Ti2CSi (P21/m)

The starting structure is that of TiSi (Pnma), with 1/2 of the Si replaced by C in one ordered arrangement.

We optimised the atoms and lattice with plane-wave PBE in Quantum ESPRESSO, keeping the symmetry. For comparison we relaxed it with the machine-learned potential PET-OMAD-S.

Computing times, on virtual CPUs of a shared server
Method | k-points | One run
PBE (Quantum ESPRESSO) | 8×13×6 | 2.7 min on 8 CPUs
PET-OMAD-S | n/a | under 1 s on 1 CPU
One run is the wall time to compute the 8-atom cell from scratch, at fixed geometry with those k-points, plus any analysis of its bands, orbitals and charges, which differs between methods.

The density of states is a broadened average over interpolated bands, and can be 20% or more from the value at the Fermi level itself. The formation energy's elemental references include diamond-cubic C.

The crystal is monoclinic (P21/m). Its primitive cell in POSCAR format:
Ti2CSi
1.0
4.6935 0 -0.349
0 3.0737 0
-0.46 0 7.2433
C Si Ti
2 2 4
Direct
0.7718 0.75 0.6061
0.2282 0.25 0.3939
0.3324 0.25 0.9184
0.6676 0.75 0.0816
0.27 0.75 0.594
0.73 0.25 0.406
0.8189 0.25 0.8036
0.1811 0.75 0.1964

Property | Method and value
Formation energy (eV/atom) | PBE gives −0.728, PET-OMAD-S gives −0.801
Volume per atom (Å³) | PBE gives 13.00, PET-OMAD-S gives 12.61
Bulk modulus (GPa) | PET-OMAD-S gives 167
Density of states at E_F (states/eV per atom) | PBE gives 0.52

It has no band gap in PBE, and the states at the Fermi level are mainly Ti d.

At 0 K, PET-OMAD-S finds no imaginary vibration in a supercell of 64 atoms.